Relaxed structures: PdTa2S4Se2

In a sheet of PdTa2S4Se2, every Ta atom was replaced by V or Nb. Each began in the structure of PdTa2S4Se2, and the atoms and the in-plane lattice relaxed within its symmetry.

A sheet of PdV2S4Se2, relaxed in PBE (VASP):
9
Lattice="3.115 0 0 -1.5575 9.1054 0 0 0 16.5763" pbc="T T F"
S 1.558 7.561 6.525
Se 1.558 4.672 6.948
S 0 1.971 7.014
V 0 6.449 7.914
Pd 0 0 8.288
V 1.558 2.656 8.662
Se 0 4.433 9.628
S 1.558 7.134 9.562
S 0 1.545 10.052

A sheet of PdNb2S4Se2, relaxed in PBE (VASP):
9
Lattice="3.3095 0 0 -1.6548 9.3067 0 0 0 16.6512" pbc="T T F"
S 1.655 7.824 6.501
Se 1.655 4.767 6.927
S 0 1.974 7.043
Nb 0 6.605 7.891
Pd 0 0 8.326
Nb 1.655 2.702 8.76
S 1.655 7.332 9.608
Se 0 4.54 9.724
S 0 1.482 10.151

A sheet of PdV2S4Se2, held on the lattice of PdTa2S4Se2, relaxed in PBE (VASP):
9
Lattice="3.3102 0 0 -1.6551 9.3378 0 0 0 16.6095" pbc="T T F"
S 1.655 7.716 6.602
Se 1.655 4.837 7.033
S 0 2.017 7.059
V 0 6.602 7.936
Pd 0 0 8.305
V 1.655 2.736 8.673
Se 0 4.501 9.576
S 1.655 7.32 9.55
S 0 1.622 10.007
